ErMnCu4Sn (Pnma)

The starting structure is that of CeCu5Sn (Pnma), with Ce replaced by Er, and the Cu on one of its sites replaced by Mn.

Method
VASP relaxed the atoms and the lattice in PBE, with PBE PAW potentials (Mn_pv, Cu, Sn_d, Er_3), a 520 eV cutoff, Gaussian smearing of 0.1 eV and 3×5×3 k-points along the computed cell's own vectors. The spins are collinear and spin–orbit coupling is left out, so no moment has an orbital part. An atom's moment is the part within a sphere round it, so the atoms' moments needn't add up to the cell's. In a test, such moments on V to Ni lay typically 0.2 to 0.4 μB from measured ordered moments. In a test, a search of spin orders like the one below ended with antiparallel spins for three in four known antiferromagnets, and with parallel ones for seven in eight ferromagnets.

Computing times, on virtual CPUs of a shared server
Method | k-points | Work | Runs | Total CPU time
PBE (VASP) | 3×5×3 | 1 cell of 28 atoms, relaxed | 4 | 5 h
A total includes any relaxation, mostly from another method's geometry, and further runs for band edges, spin states, other properties or references, whose cells and meshes can differ.

The 4f electrons of Er are frozen in the core, as in Er³⁺, so no computed moment includes theirs. By Hund's rules the free ion has 9 μB, from spin and orbit together, and a crystal's field can lower that. The PBE formation energy is against the pure elements, each relaxed by the same method, and has no fitted corrections. In a test on known compounds, such values lay typically 0.05 eV per atom from measured enthalpies, and over 0.18 in one case of ten. It doesn't show whether the crystal is stable against other compounds.

Structure
The crystal is orthorhombic, Pnma (No. 62), with a = 8.223 Å, b = 5.100 Å, c = 10.647 Å. These and the sites are of the conventional cell, and the computed one has 28 atoms.

Element | Site | Position | Spin moment in PBE, without the 4f electrons of Er (μB)
Mn | 4c | 0.0924, 1/4, 0.0193 | 3.34
Cu | 8d | 0.0709, 0.0018, 0.8147 | 0.05
Cu | 4c | 0.1799, 1/4, 0.2502 | 0.04
Cu | 4c | 0.4266, 1/4, 0.1045 | 0.01
Sn | 4c | 0.1303, 3/4, 0.3601 | 0.01
Er | 4c | 0.2495, 1/4, 0.5614 | 0.01

Results
Property | Method and value
Net spin moment of the 28-atom cell, without the 4f electrons of Er | PBE gives 14.46 μB
Formation energy | PBE gives −0.139 eV/atom
Volume | PBE gives 15.95 Å³ per atom

In PBE the state given has parallel spins, and no gap or one of under 0.1 eV. Its spins started with sizes of 4 μB on Mn. The crystal was first relaxed from a start with parallel spins, and two other patterns of signs were then tried at that geometry. The first state is the one given. The nearest other had antiparallel spins that cancel, and lay 4 meV per atom of Mn above it. So small a difference leaves the true order open. The relaxation kept the symmetry of the atoms and their starting spins. Any distortions of under 0.02 Å were then averaged out.